Relaxed structures: SiO2

In SiO2, one Si atom in 12 (site 1 of 2) was replaced by Ag, Er or Yb. All runs used one cell of 36 atoms, in which the atoms and the lattice relaxed.

SiO2 (P43212), relaxed in HISS:
{"group": "P4_32_12", "cell": {"a": 7.488, "c": 8.968}, "sites": [["O", "8b", 0.0401, 0.3813, 0.3735], ["O", "8b", 0.1111, 0.8703, 0.034], ["O", "8b", 0.1381, 0.1906, 0.1432], ["Si", "4a", 0.0775, 0.0775, 0], ["Si", "8b", 0.1243, 0.6669, 0.9805]]}

Ag substituting for Si (site 1 of 2) in SiO2 (P43212), 1 in 12, spin-polarized, relaxed in PBEsol:
{"group": "C2", "cell": {"a": 10.88, "b": 9.746, "c": 9.052, "beta": 92.46}, "sites": [["Ag", "2a", 0, 0.0635, 0], ["O", "4c", 0.0135, 0.8331, 0.6442], ["O", "4c", 0.0156, 0.3386, 0.2922], ["O", "4c", 0.0371, 0.5945, 0.7762], ["O", "4c", 0.0615, 0.0908, 0.8001], ["O", "4c", 0.121, 0.0238, 0.4787], ["O", "4c", 0.1452, 0.5359, 0.423], ["O", "4c", 0.1537, 0.8048, 0.8898], ["O", "4c", 0.1654, 0.3233, 0.9094], ["O", "4c", 0.1677, 0.0206, 0.0752], ["O", "4c", 0.1687, 0.4903, 0.1371], ["O", "4c", 0.2003, 0.2395, 0.6335], ["O", "4c", 0.2263, 0.7003, 0.6368], ["Si", "2b", 0, 0.9316, 0.5], ["Si", "4c", 0.0735, 0.4902, 0.2699], ["Si", "4c", 0.1034, 0.2487, 0.7645], ["Si", "4c", 0.1085, 0.7338, 0.7349], ["Si", "4c", 0.2364, 0.1234, 0.5134], ["Si", "4c", 0.2458, 0.9109, 0.9771]]}

Ag substituting for Si (site 1 of 2) in SiO2 (P43212), 1 in 12, spin-polarized, relaxed in r2SCAN:
{"group": "C2", "cell": {"a": 10.858, "b": 9.739, "c": 8.958, "beta": 92.5}, "sites": [["Ag", "2a", 0, 0.0719, 0], ["O", "4c", 0.0154, 0.3399, 0.2958], ["O", "4c", 0.0156, 0.8328, 0.6446], ["O", "4c", 0.0337, 0.5947, 0.7783], ["O", "4c", 0.0641, 0.0936, 0.7984], ["O", "4c", 0.1205, 0.0232, 0.4771], ["O", "4c", 0.1458, 0.5374, 0.4251], ["O", "4c", 0.1511, 0.8033, 0.8953], ["O", "4c", 0.1658, 0.3253, 0.9052], ["O", "4c", 0.1664, 0.02, 0.0754], ["O", "4c", 0.1709, 0.486, 0.1391], ["O", "4c", 0.1997, 0.241, 0.627], ["O", "4c", 0.2263, 0.6968, 0.644], ["Si", "2b", 0, 0.9312, 0.5], ["Si", "4c", 0.075, 0.4896, 0.2717], ["Si", "4c", 0.1037, 0.2503, 0.7592], ["Si", "4c", 0.107, 0.7325, 0.7387], ["Si", "4c", 0.2358, 0.1232, 0.5087], ["Si", "4c", 0.2454, 0.9091, 0.9783]]}

Ag substituting for Si (site 1 of 2) in SiO2 (P43212), 1 in 12, spin-polarized, relaxed in HISS:
{"group": "C2", "cell": {"a": 10.874, "b": 9.798, "c": 9.046, "beta": 92.48}, "sites": [["Ag", "2a", 0, 0.0799, 0], ["O", "4c", 0.009, 0.3445, 0.2902], ["O", "4c", 0.0183, 0.8363, 0.6419], ["O", "4c", 0.0295, 0.6007, 0.7749], ["O", "4c", 0.0643, 0.0991, 0.8053], ["O", "4c", 0.1197, 0.0249, 0.4774], ["O", "4c", 0.1503, 0.5321, 0.4169], ["O", "4c", 0.1546, 0.804, 0.8855], ["O", "4c", 0.1647, 0.0175, 0.0685], ["O", "4c", 0.1654, 0.4817, 0.1337], ["O", "4c", 0.1737, 0.3244, 0.9027], ["O", "4c", 0.1995, 0.237, 0.6283], ["O", "4c", 0.2209, 0.6911, 0.6366], ["Si", "2b", 0, 0.9338, 0.5], ["Si", "4c", 0.0739, 0.4896, 0.2681], ["Si", "4c", 0.1062, 0.7335, 0.7333], ["Si", "4c", 0.1071, 0.2508, 0.761], ["Si", "4c", 0.2362, 0.1202, 0.5127], ["Si", "4c", 0.2453, 0.9058, 0.9749]]}

Ag substituting for Si (site 1 of 2) in SiO2 (P43212), 1 in 12, spin-polarized, relaxed in HSE06:
{"group": "C2", "cell": {"a": 10.891, "b": 9.827, "c": 9.103, "beta": 92.49}, "sites": [["Ag", "2a", 0, 0.0767, 0], ["O", "4c", 0.0106, 0.3438, 0.2881], ["O", "4c", 0.0167, 0.8359, 0.6421], ["O", "4c", 0.0321, 0.6001, 0.7749], ["O", "4c", 0.0638, 0.0972, 0.8042], ["O", "4c", 0.12, 0.0246, 0.4782], ["O", "4c", 0.1499, 0.5323, 0.4154], ["O", "4c", 0.1567, 0.804, 0.883], ["O", "4c", 0.1637, 0.0154, 0.0691], ["O", "4c", 0.1645, 0.486, 0.1314], ["O", "4c", 0.1726, 0.3229, 0.9055], ["O", "4c", 0.1989, 0.2378, 0.6305], ["O", "4c", 0.2217, 0.6928, 0.6334], ["Si", "2b", 0, 0.9333, 0.5], ["Si", "4c", 0.0735, 0.4905, 0.2664], ["Si", "4c", 0.1062, 0.2507, 0.7632], ["Si", "4c", 0.1073, 0.7337, 0.7314], ["Si", "4c", 0.2361, 0.1207, 0.5152], ["Si", "4c", 0.2457, 0.9066, 0.9743]]}

Er substituting for Si (site 1 of 2) in SiO2 (P43212), 1 in 12, spin-polarized, relaxed in PBEsol:
{"group": "C2", "cell": {"a": 10.552, "b": 10.523, "c": 9.496, "beta": 92.52}, "sites": [["Er", "2a", 0, 0.0845, 0], ["O", "4c", 0.0004, 0.1611, 0.7978], ["O", "4c", 0.0082, 0.6421, 0.773], ["O", "4c", 0.0216, 0.8612, 0.6404], ["O", "4c", 0.0551, 0.4014, 0.7177], ["O", "4c", 0.1216, 0.4627, 0.1023], ["O", "4c", 0.1231, 0.0372, 0.4792], ["O", "4c", 0.1532, 0.9649, 0.0105], ["O", "4c", 0.1612, 0.5032, 0.3757], ["O", "4c", 0.177, 0.6751, 0.5762], ["O", "4c", 0.1782, 0.2772, 0.9307], ["O", "4c", 0.2075, 0.7874, 0.8213], ["O", "4c", 0.2099, 0.2169, 0.6591], ["Si", "2b", 0, 0.9486, 0.5], ["Si", "4c", 0.0551, 0.5028, 0.2465], ["Si", "4c", 0.1041, 0.7416, 0.7021], ["Si", "4c", 0.1098, 0.265, 0.7716], ["Si", "4c", 0.2385, 0.3756, 0.0502], ["Si", "4c", 0.2469, 0.1081, 0.5464]]}

Yb substituting for Si (site 1 of 2) in SiO2 (P43212), 1 in 12, spin-polarized, relaxed in PBEsol:
{"group": "C2", "cell": {"a": 10.735, "b": 10.858, "c": 8.907, "beta": 93.73}, "sites": [["O", "4c", 0.0007, 0.1869, 0.8043], ["O", "4c", 0.0104, 0.6319, 0.7967], ["O", "4c", 0.0184, 0.4093, 0.6798], ["O", "4c", 0.0395, 0.8374, 0.6453], ["O", "4c", 0.1163, 0.0086, 0.4577], ["O", "4c", 0.1178, 0.4469, 0.0861], ["O", "4c", 0.1517, 0.9776, 0.9964], ["O", "4c", 0.1576, 0.2289, 0.5872], ["O", "4c", 0.1914, 0.6455, 0.61], ["O", "4c", 0.1935, 0.5374, 0.3465], ["O", "4c", 0.2018, 0.3155, 0.8637], ["O", "4c", 0.2098, 0.7703, 0.8609], ["Si", "2b", 0, 0.9226, 0.5], ["Si", "4c", 0.0701, 0.5074, 0.2392], ["Si", "4c", 0.0928, 0.2846, 0.7324], ["Si", "4c", 0.1128, 0.7221, 0.7271], ["Si", "4c", 0.2214, 0.1058, 0.5223], ["Si", "4c", 0.2402, 0.379, 0.0251], ["Yb", "2a", 0, 0.0868, 0]]}

Yb substituting for Si (site 1 of 2) in SiO2 (P43212), 1 in 12, spin-polarized, relaxed in r2SCAN:
{"group": "C2", "cell": {"a": 10.709, "b": 10.81, "c": 8.73, "beta": 93.87}, "sites": [["O", "4c", 0.0017, 0.1874, 0.7992], ["O", "4c", 0.0094, 0.6296, 0.8023], ["O", "4c", 0.0108, 0.4097, 0.6752], ["O", "4c", 0.0421, 0.8336, 0.6467], ["O", "4c", 0.1154, 0.0046, 0.4551], ["O", "4c", 0.1209, 0.445, 0.0836], ["O", "4c", 0.1512, 0.9811, 0.0016], ["O", "4c", 0.1514, 0.2302, 0.5736], ["O", "4c", 0.1938, 0.641, 0.6189], ["O", "4c", 0.1974, 0.5442, 0.3441], ["O", "4c", 0.2025, 0.3208, 0.8505], ["O", "4c", 0.2071, 0.7687, 0.8723], ["Si", "2b", 0, 0.9187, 0.5], ["Si", "4c", 0.0742, 0.5079, 0.2378], ["Si", "4c", 0.0903, 0.2869, 0.7229], ["Si", "4c", 0.1132, 0.719, 0.7342], ["Si", "4c", 0.2182, 0.1056, 0.516], ["Si", "4c", 0.2423, 0.3801, 0.0162], ["Yb", "2a", 0, 0.0904, 0]]}

Yb substituting for Si (site 1 of 2) in SiO2 (P43212), 1 in 12, spin-polarized, relaxed in HISS:
{"group": "C2", "cell": {"a": 10.687, "b": 10.753, "c": 9.034, "beta": 93.52}, "sites": [["O", "4c", 0.0027, 0.1813, 0.8002], ["O", "4c", 0.0109, 0.6328, 0.7884], ["O", "4c", 0.0253, 0.4075, 0.6859], ["O", "4c", 0.0376, 0.8402, 0.6415], ["O", "4c", 0.1167, 0.0136, 0.4641], ["O", "4c", 0.1201, 0.4485, 0.0958], ["O", "4c", 0.1568, 0.975, 0.0107], ["O", "4c", 0.168, 0.2276, 0.6004], ["O", "4c", 0.185, 0.5332, 0.357], ["O", "4c", 0.1908, 0.3057, 0.8806], ["O", "4c", 0.193, 0.6525, 0.6082], ["O", "4c", 0.2056, 0.7768, 0.854], ["Si", "2b", 0, 0.9264, 0.5], ["Si", "4c", 0.0672, 0.5067, 0.2433], ["Si", "4c", 0.0961, 0.282, 0.7367], ["Si", "4c", 0.1119, 0.7261, 0.7233], ["Si", "4c", 0.2261, 0.1068, 0.5239], ["Si", "4c", 0.2394, 0.3798, 0.03], ["Yb", "2a", 0, 0.0815, 0]]}

Yb substituting for Si (site 1 of 2) in SiO2 (P43212), 1 in 12, spin-polarized, relaxed in HSE06:
{"group": "C2", "cell": {"a": 10.726, "b": 10.783, "c": 9.061, "beta": 93.44}, "sites": [["O", "4c", 0.0032, 0.1815, 0.8022], ["O", "4c", 0.0105, 0.6332, 0.7893], ["O", "4c", 0.0265, 0.4076, 0.686], ["O", "4c", 0.0366, 0.8406, 0.6422], ["O", "4c", 0.117, 0.0137, 0.4637], ["O", "4c", 0.1192, 0.4484, 0.0948], ["O", "4c", 0.1569, 0.9756, 0.0101], ["O", "4c", 0.1689, 0.228, 0.6009], ["O", "4c", 0.1851, 0.5317, 0.3566], ["O", "4c", 0.1921, 0.652, 0.6075], ["O", "4c", 0.194, 0.3064, 0.8798], ["O", "4c", 0.2057, 0.7767, 0.8532], ["Si", "2b", 0, 0.9268, 0.5], ["Si", "4c", 0.0668, 0.5064, 0.2433], ["Si", "4c", 0.0963, 0.2813, 0.7381], ["Si", "4c", 0.1114, 0.7261, 0.7225], ["Si", "4c", 0.2264, 0.1066, 0.5248], ["Si", "4c", 0.2393, 0.3796, 0.0308], ["Yb", "2a", 0, 0.0824, 0]]}
